Relaxed structures: MgCo6P4

A uniaxial stress strained MgCo6P4 along [0001]. Positive strain is tensile. The atoms and the rest of the lattice relaxed, so that the only stress is the imposed one.

MgCo6P4 (P-6m2), relaxed in LAK (VASP):
{"group": "P-6m2", "cell": {"a": 6.568, "c": 3.357}, "sites": [["Co", "3j", 0.5342, 0.0684, 0], ["Co", "3k", 0.1991, 0.3982, 0.5], ["Mg", "1a", 0, 0, 0], ["P", "1c", "1/3", "2/3", 0], ["P", "3k", 0.3712, 0.1856, 0.5]]}

MgCo6P4 (P-6m2), -1% uniaxial strain along [0001], relaxed in r2SCAN (VASP):
{"group": "P-6m2", "cell": {"a": 6.52, "c": 3.303}, "sites": [["Co", "3j", 0.5348, 0.0696, 0], ["Co", "3k", 0.199, 0.398, 0.5], ["Mg", "1a", 0, 0, 0], ["P", "1c", "1/3", "2/3", 0], ["P", "3k", 0.3723, 0.1861, 0.5]]}

MgCo6P4 (P-6m2), -1% uniaxial strain along [0001], relaxed in PBEsol (VASP):
{"group": "P-6m2", "cell": {"a": 6.508, "c": 3.29}, "sites": [["Co", "3j", 0.5351, 0.0702, 0], ["Co", "3k", 0.199, 0.3981, 0.5], ["Mg", "1a", 0, 0, 0], ["P", "1c", "1/3", "2/3", 0], ["P", "3k", 0.375, 0.1875, 0.5]]}

MgCo6P4 (P-6m2), -1% uniaxial strain along [0001], relaxed in LAK (VASP):
{"group": "P-6m2", "cell": {"a": 6.588, "c": 3.324}, "sites": [["Co", "3j", 0.5343, 0.0686, 0], ["Co", "3k", 0.1988, 0.3976, 0.5], ["Mg", "1a", 0, 0, 0], ["P", "1c", "1/3", "2/3", 0], ["P", "3k", 0.3712, 0.1856, 0.5]]}

MgCo6P4 (P-6m2), +1% uniaxial strain along [0001], relaxed in r2SCAN (VASP):
{"group": "P-6m2", "cell": {"a": 6.48, "c": 3.37}, "sites": [["Co", "3j", 0.5345, 0.069, 0], ["Co", "3k", 0.1997, 0.3993, 0.5], ["Mg", "1a", 0, 0, 0], ["P", "1c", "1/3", "2/3", 0], ["P", "3k", 0.3721, 0.1861, 0.5]]}

MgCo6P4 (P-6m2), +1% uniaxial strain along [0001], relaxed in PBEsol (VASP):
{"group": "P-6m2", "cell": {"a": 6.466, "c": 3.356}, "sites": [["Co", "3j", 0.5349, 0.0698, 0], ["Co", "3k", 0.1998, 0.3995, 0.5], ["Mg", "1a", 0, 0, 0], ["P", "1c", "1/3", "2/3", 0], ["P", "3k", 0.3751, 0.1875, 0.5]]}

MgCo6P4 (P-6m2), +1% uniaxial strain along [0001], relaxed in LAK (VASP):
{"group": "P-6m2", "cell": {"a": 6.548, "c": 3.391}, "sites": [["Co", "3j", 0.5341, 0.0681, 0], ["Co", "3k", 0.1994, 0.3988, 0.5], ["Mg", "1a", 0, 0, 0], ["P", "1c", "1/3", "2/3", 0], ["P", "3k", 0.3713, 0.1856, 0.5]]}

MgCo6P4 (P-6m2), +2% uniaxial strain along [0001], relaxed in r2SCAN (VASP):
{"group": "P-6m2", "cell": {"a": 6.461, "c": 3.403}, "sites": [["Co", "3j", 0.5343, 0.0687, 0], ["Co", "3k", 0.2, 0.3999, 0.5], ["Mg", "1a", 0, 0, 0], ["P", "1c", "1/3", "2/3", 0], ["P", "3k", 0.372, 0.186, 0.5]]}

MgCo6P4 (P-6m2), +2% uniaxial strain along [0001], relaxed in PBEsol (VASP):
{"group": "P-6m2", "cell": {"a": 6.447, "c": 3.389}, "sites": [["Co", "3j", 0.5348, 0.0695, 0], ["Co", "3k", 0.2001, 0.4002, 0.5], ["Mg", "1a", 0, 0, 0], ["P", "1c", "1/3", "2/3", 0], ["P", "3k", 0.3751, 0.1875, 0.5]]}

MgCo6P4 (P-6m2), +2% uniaxial strain along [0001], relaxed in LAK (VASP):
{"group": "P-6m2", "cell": {"a": 6.53, "c": 3.425}, "sites": [["Co", "3j", 0.5339, 0.0679, 0], ["Co", "3k", 0.1997, 0.3994, 0.5], ["Mg", "1a", 0, 0, 0], ["P", "1c", "1/3", "2/3", 0], ["P", "3k", 0.3712, 0.1856, 0.5]]}

MgCo6P4 (P-6m2), +2% uniaxial strain along [0001], other dimensions held, relaxed in r2SCAN (VASP):
{"group": "P-6m2", "cell": {"a": 6.5, "c": 3.403}, "sites": [["Co", "3j", 0.5344, 0.0689, 0], ["Co", "3k", 0.1999, 0.3998, 0.5], ["Mg", "1a", 0, 0, 0], ["P", "1c", "1/3", "2/3", 0], ["P", "3k", 0.3718, 0.1859, 0.5]]}

MgCo6P4 (P-6m2), +2% uniaxial strain along [0001], other dimensions held, relaxed in PBEsol (VASP):
{"group": "P-6m2", "cell": {"a": 6.487, "c": 3.389}, "sites": [["Co", "3j", 0.5349, 0.0697, 0], ["Co", "3k", 0.2, 0.4001, 0.5], ["Mg", "1a", 0, 0, 0], ["P", "1c", "1/3", "2/3", 0], ["P", "3k", 0.375, 0.1875, 0.5]]}

MgCo6P4 (P-6m2), +2% uniaxial strain along [0001], other dimensions held, relaxed in LAK (VASP):
{"group": "P-6m2", "cell": {"a": 6.567, "c": 3.425}, "sites": [["Co", "3j", 0.534, 0.0679, 0], ["Co", "3k", 0.1996, 0.3993, 0.5], ["Mg", "1a", 0, 0, 0], ["P", "1c", "1/3", "2/3", 0], ["P", "3k", 0.3709, 0.1855, 0.5]]}
